Computed properties of K5LiSbAs (R3m)

K5LiSbAs was built from K5LiSb2 (R-3m) by replacing 50% of the Sb by As in an ordered pattern.

Method
We optimised the atoms and lattice with plane-wave PBEsol in GPAW, keeping the symmetry. For comparison we relaxed it with the hybrid HSE06 (VASP), the machine-learned potential MACE-MPA-0 and r2SCAN (GPAW).

Computing times, on virtual CPUs of a shared Intel Xeon server
Method | k-points | One run
PBEsol (GPAW) | 5×5×5 | 7.2 min on 2 CPUs
r2SCAN (GPAW) | 5×5×5 | 24 min on 8 CPUs
HSE03 (VASP) | 3×3×3 | not given
HSE06 (VASP) | 3×3×3 | not given
MACE-MPA-0 | n/a | under 1 s on 1 CPU
One run is the wall time to compute the 8-atom cell from scratch, at fixed geometry with those k-points, plus any analysis of its bands, orbitals and charges, which differs between methods. Semilocal runs correct the energies, forces and stresses of HSE03 (VASP) and HSE06 (VASP) for a coarse k-mesh, and a single run's time leaves them out.

Spin-orbit coupling is left out of the properties listed below, though the crystal holds Sb. The HSE06 k-mesh is coarse, which can put its gap about 0.05 eV off.

Structure
data_K5LiSbAs
_symmetry_space_group_name_H-M 'R3m'
_symmetry_Int_Tables_number 160
_cell_length_a 5.799
_cell_length_b 5.799
_cell_length_c 28.26
_cell_angle_alpha 90
_cell_angle_beta 90
_cell_angle_gamma 120
loop_
_atom_site_label
_atom_site_fract_x
_atom_site_fract_y
_atom_site_fract_z
Li1 0 0 0.5052
K1 0 0 0.9991
K2 0 0 0.8728
K3 0 0 0.1271
K4 0 0 0.7128
K5 0 0 0.2804
As1 0 0 0.5913
Sb1 0 0 0.4113

Properties
Property | PBEsol | HSE06 | MACE-MPA-0 | r2SCAN
Band gap (eV) | 0.55 | 1.02 | n/a | 1.00
Formation energy (eV/atom) | −0.391 | −0.453 | −0.391 | n/a
Volume per atom (Å³) | 34.29 | 35.48 | 35.47 | 34.97
Bulk modulus (GPa) | 15 | n/a | 15 | 15
Harmonic-mean electron mass (m_e) | n/a | 0.164 | n/a | n/a
Shear modulus (GPa) | 6 | n/a | 6 | 5

In PBEsol the gap is indirect; the valence edge is mainly Sb p and As p; the conduction edge is mainly K s, Sb s and As s.

Stability
At 0 K, PBEsol in the program VASP finds no imaginary vibration at the zone centre.